Orthorhombic BaCd2Pd from first principles

This crystal was derived from BaMg2Pd (Cmcm) by replacing Mg by Cd.

How was it computed?
We optimised the atoms and lattice with plane-wave r2SCAN in VASP, keeping the symmetry. We then ran GAM (VASP) on the result. For comparison we relaxed it with PBEsol (VASP) and the machine-learned potential PET-OMat-S.

Computing times, on virtual CPUs of a shared AMD EPYC server
Method | k-points | One run
r2SCAN (VASP) | 9×9×5 | not given
r2SCAN (GPAW) | 9×9×5 | 9.9 min on 8 CPUs
PBEsol (VASP) | 9×9×5 | not given
GAM (VASP) | 9×9×5 | not given
HSE06 (VASP) | 8×8×4 | not given
PET-OMat-S | n/a | under 1 s on 1 CPU
One run is the wall time to compute the 8-atom cell from scratch, at fixed geometry with those k-points, plus any analysis of its bands, orbitals and charges, which differs between methods. HSE06 (VASP) takes its exact exchange from every second k-point along each axis.

GAM is a nonseparable gradient functional of the Minnesota family, made for molecules, including those with transition metals. The density of states is a broadened average over interpolated bands, and can be 20% or more from the value at the Fermi level itself. A review of the runs doubts the density of states from r2SCAN (VASP), PBEsol (VASP), GAM (VASP) and HSE06 (VASP), as the k-mesh, or the interpolation on it, may be too coarse.

What does the calculation predict?
Formation energy (eV/atom): r2SCAN gives −0.515, PBEsol gives −0.464, PET-OMat-S gives −0.477
Volume per atom (Å³): r2SCAN gives 26.37, PBEsol gives 25.09, PET-OMat-S gives 27.42
Bulk modulus (GPa): PET-OMat-S gives 32
Density of states at E_F (states/eV per atom): r2SCAN gives 0.47, PBEsol gives 0.48, GAM gives 0.53

It has no band gap in r2SCAN. It has none in HSE06 either.

What is known of its stability?
At 0 K, PET-OMat-S finds no imaginary vibration in a supercell of 64 atoms.

Where are the atoms?
The crystal is orthorhombic, Cmcm (No. 63), with a = 4.524 Å, b = 11.289 Å, c = 8.261 Å. Its sites are Cd 8f (0, 0.6618, 0.057); Pd 4c (0, 0.2197, 1/4); Ba 4c (0, 0.0564, 3/4).